Orthorhombic ScCoNi2B2 from first principles

This crystal was modelled from ScCo3B2 (P6/mmm) by replacing 66.7% of the Co by Ni in an ordered pattern.

The geometry is from r2SCAN (our DFT code, 500 eV cutoff) under symmetry constraints. Values from the hybrid HSE06 (our DFT code), PBEsol (our DFT code) and the machine-learned potential MACE-MPA-0 follow a separate relaxation.

Computing times, on virtual CPUs of a shared AMD EPYC server
Method | k-points | One run
r2SCAN (our DFT code) | 8×8×6 | 1.7 min on 1 CPU
PBEsol (our DFT code) | 8×8×6 | 59 s on 1 CPU
MS-B86bl (VASP) | 8×8×6 | not given
r2SCAN+rVV10 (our DFT code) | 8×8×6 | 88 s on 1 CPU
HSE06 (our DFT code) | 8×8×6 | 92 s on 8 CPUs
MACE-MPA-0 | n/a | under 1 s on 1 CPU
One run is the wall time to compute the 12-atom cell from scratch, at fixed geometry with those k-points, plus any analysis of its bands, orbitals and charges, which differs between methods.

A machine-learned potential finds that this structure, once disturbed, distorts and gains at least 34 meV per atom. The properties listed below are for a state with no moment on Co or Ni. HSE06 tends to make a metal's bands too wide and its moments too large, so a GGA is often nearer to measurement. The density of states is a broadened average over interpolated bands, and can be 20% or more from the value at the Fermi level itself.

The crystal is orthorhombic (Cccm). Its primitive cell in POSCAR format:
ScCoNi2B2
1.0
2.3979 4.1754 0
2.4171 -4.1865 0
0 0 -6.0768
B Sc Co Ni
4 2 2 4
Direct
0.3388 0.6694 0
0.3388 0.6694 0.5
0.6612 0.3306 0
0.6612 0.3306 0.5
0 0 0
0 0 0.5
0.5 0 0.25
0.5 0.5 0.75
0.5 0 0.75
0.5 0.5 0.25
0 0.5 0.25
0 0.5 0.75

At 0 K, r2SCAN finds it unstable, with imaginary vibration at the zone centre (down to 185i cm⁻¹).

Property | r2SCAN | HSE06 | PBEsol | MACE-MPA-0
Formation energy (eV/atom) | −0.521 | −0.434 | −0.587 | −0.537
Volume per atom (Å³) | 10.19 | 10.13 | 10.08 | 10.34
Bulk modulus (GPa) | n/a | n/a | 230 | 206
Density of states within 0.4 eV of E_F (states/eV per atom) | 0.41 | 0.27 | 0.45 | n/a
Shear modulus (GPa) | n/a | n/a | 139 | 122
Debye temperature from elasticity (K) | n/a | n/a | 699 | 658

It has no band gap in r2SCAN. It has none in HSE06 either.